Computed properties of BeCd4S4Se (R3m)

BeCd4S4Se was derived from MgZn4S4Se (R3m; itself made from ZnS by substitution) by replacing Mg by Be, then replacing Zn by Cd.

Method
Structure relaxed by r2SCAN in our DFT code. Also run on that structure: the hybrid HSE06 (VASP). Relaxed separately: PBEsol (our DFT code).

Computing times, on virtual CPUs of a shared Intel Xeon server
Method | k-points | One run
r2SCAN (our DFT code) | 7×7×7 | 3.2 min on 2 CPUs
PBEsol (our DFT code) | 7×7×7 | 2.2 min on 2 CPUs
HSE06 (VASP) | 4×4×4 | not given
One run is the wall time to compute the 10-atom cell from scratch, at fixed geometry with those k-points, plus any analysis of its bands, orbitals and charges, which differs between methods.

A machine-learned potential finds that this structure, once disturbed, distorts and gains at least 37 meV per atom. The formation energy's elemental references include the S8 molecule.

Structure
The crystal is trigonal (R3m). Its primitive cell in extended XYZ format, in Å:
10
Lattice="-2.0203 3.4992 0 2.0203 3.4992 0 0 -2.3328 -16.8651" pbc="T T T"
Be 0 2.333 -6.776
S 0 0 -16.063
S 0 2.333 -8.841
S 0 4.666 -6.182
S 0 0 -2.679
Cd 0 0 -13.557
Cd 0 4.666 -9.789
Cd 0 4.666 -3.652
Cd 0 0 -0.164
Se 0 4.666 -12.407

Be has 4 S at 2.06 to 2.41 Å.

Properties
Property | r2SCAN | HSE06 | PBEsol
Band gap (eV) | 1.39 | 1.91 | 0.85
Formation energy (eV/atom) | −0.785 | n/a | −0.617
Volume per atom (Å³) | 23.85 | n/a | 23.21
Harmonic-mean electron mass (m_e) | 0.174 | n/a | 0.134
Harmonic-mean hole mass (m_e) | 0.44 | n/a | 0.35

In r2SCAN the gap is direct; the valence edge is mainly Se p; the conduction edge is mainly Cd s and S s.

Stability
At 0 K, r2SCAN finds no imaginary vibration at the zone centre.